Relaxed structures: CsTlHgS2

In CsTlHgS2, a fraction x of the Cs atoms was replaced by Rb. Every composition used one cell of 10 atoms with 2 of these sites, and the atoms and the lattice relaxed.

CsTlHgS2 (P2/c), relaxed in PBEsol (our DFT code):
{"group": "P2/c", "cell": {"a": 7.431, "b": 5.759, "c": 7.961, "beta": 93.06}, "sites": [["Cs", "2e", 0, 0.2517, 0.75], ["Hg", "2b", 0.5, 0.5, 0], ["S", "4g", 0.2624, 0.2736, 0.3877], ["Tl", "2f", 0.5, 0.0455, 0.75]]}

CsTlHgS2 (P2/c), relaxed in N12 (VASP):
{"group": "P2/c", "cell": {"a": 7.612, "b": 5.932, "c": 8.562, "beta": 90.14}, "sites": [["Cs", "2e", 0, 0.3028, 0.75], ["Hg", "2b", 0.5, 0.5, 0], ["S", "4g", 0.2723, 0.273, 0.4122], ["Tl", "2f", 0.5, 0.0313, 0.75]]}

CsTlHgS2 (P2/c), relaxed in HSE06 (our DFT code):
{"group": "P2/c", "cell": {"a": 7.604, "b": 5.938, "c": 8.602, "beta": 90.17}, "sites": [["Cs", "2e", 0, 0.2873, 0.75], ["Hg", "2b", 0.5, 0.5, 0], ["S", "4g", 0.2718, 0.2762, 0.4064], ["Tl", "2f", 0.5, 0.0292, 0.75]]}

CsRbTl2Hg2S4 (P2), relaxed in PBEsol (our DFT code):
{"group": "P2", "cell": {"a": 7.329, "b": 5.729, "c": 7.956, "beta": 91.83}, "sites": [["Cs", "1a", 0, 0.7471, 0], ["Hg", "2e", 0.4991, 0.4997, 0.2539], ["Rb", "1b", 0, 0.2712, 0.5], ["S", "2e", 0.2576, 0.7203, 0.6358], ["S", "2e", 0.2584, 0.2715, 0.1465], ["Tl", "1c", 0.5, 0.9548, 0], ["Tl", "1d", 0.5, 0.044, 0.5]]}

CsRbTl2Hg2S4 (P2), relaxed in N12 (VASP):
{"group": "P2", "cell": {"a": 7.537, "b": 6.119, "c": 8.537, "beta": 92.21}, "sites": [["Cs", "1b", 0, 0.3393, 0.5], ["Hg", "2e", 0.4967, 0.5041, 0.2439], ["Rb", "1a", 0, 0.6323, 0], ["S", "2e", 0.2704, 0.7308, 0.3221], ["S", "2e", 0.2754, 0.28, 0.8338], ["Tl", "1c", 0.5, 0.9738, 0], ["Tl", "1d", 0.5, 0.0248, 0.5]]}

CsRbTl2Hg2S4 (P2), relaxed in r2SCAN+rVV10 (our DFT code) (doubtful: it relaxed to a cell whose proportions differ from the given one's by over 8%):
{"group": "P2", "cell": {"a": 7.32, "b": 5.854, "c": 7.563, "beta": 93.81}, "sites": [["Cs", "1a", 0, 0.7638, 0], ["Hg", "2e", 0.4983, 0.5017, 0.7465], ["Rb", "1b", 0, 0.2457, 0.5], ["S", "2e", 0.2516, 0.7122, 0.6147], ["S", "2e", 0.2572, 0.2815, 0.1281], ["Tl", "1c", 0.5, 0.96, 0], ["Tl", "1d", 0.5, 0.0398, 0.5]]}

CsRbTl2Hg2S4 (P2), relaxed in HSE06 (our DFT code):
{"group": "P2", "cell": {"a": 7.515, "b": 6.032, "c": 8.542, "beta": 91.54}, "sites": [["Cs", "1b", 0, 0.2995, 0.5], ["Hg", "2e", 0.496, 0.5051, 0.2453], ["Rb", "1a", 0, 0.6649, 0], ["S", "2e", 0.2664, 0.727, 0.3338], ["S", "2e", 0.2732, 0.2851, 0.8427], ["Tl", "1c", 0.5, 0.9753, 0], ["Tl", "1d", 0.5, 0.0259, 0.5]]}

CsRbTl2Hg2S4 (P2), relaxed in optB88-vdW (CP2K):
{"group": "P2", "cell": {"a": 7.401, "b": 5.913, "c": 7.877, "beta": 93.55}, "sites": [["Cs", "1a", 0, 0.7549, 0], ["Hg", "2e", 0.4988, 0.5014, 0.7457], ["Rb", "1b", 0, 0.2569, 0.5], ["S", "2e", 0.2474, 0.7164, 0.6253], ["S", "2e", 0.2524, 0.276, 0.1402], ["Tl", "1c", 0.5, 0.9614, 0], ["Tl", "1d", 0.5, 0.0391, 0.5]]}

RbTlHgS2 (P2/c), unstable to distortion according to a learned potential, relaxed in PBEsol (our DFT code):
{"group": "P2/c", "cell": {"a": 7.218, "b": 5.703, "c": 7.934, "beta": 90.7}, "sites": [["Hg", "2b", 0.5, 0.5, 0], ["Rb", "2e", 0, 0.2728, 0.75], ["S", "4g", 0.2533, 0.2768, 0.3949], ["Tl", "2f", 0.5, 0.0441, 0.75]]}

RbTlHgS2 (P2/c), unstable to distortion according to a learned potential, relaxed in r2SCAN+rVV10 (our DFT code):
{"group": "P2/c", "cell": {"a": 7.167, "b": 5.719, "c": 7.742, "beta": 91.85}, "sites": [["Hg", "2b", 0.5, 0.5, 0], ["Rb", "2e", 0, 0.2454, 0.75], ["S", "4g", 0.2477, 0.2839, 0.3819], ["Tl", "2f", 0.5, 0.0416, 0.75]]}

RbTlHgS2 (P2/c), unstable to distortion according to a learned potential, relaxed in HSE06 (our DFT code):
{"group": "P2/c", "cell": {"a": 7.44, "b": 6.203, "c": 8.526, "beta": 93.96}, "sites": [["Hg", "2b", 0.5, 0.5, 0], ["Rb", "2e", 0, 0.3691, 0.75], ["S", "4g", 0.2701, 0.2792, 0.0773], ["Tl", "2f", 0.5, 0.0216, 0.75]]}

RbTlHgS2 (P2/c), unstable to distortion according to a learned potential, relaxed in optB88-vdW (CP2K):
{"group": "P2/c", "cell": {"a": 7.232, "b": 5.804, "c": 7.982, "beta": 92.18}, "sites": [["Hg", "2b", 0.5, 0.5, 0], ["Rb", "2e", 0, 0.2577, 0.75], ["S", "4g", 0.2425, 0.2788, 0.3903], ["Tl", "2f", 0.5, 0.0401, 0.75]]}
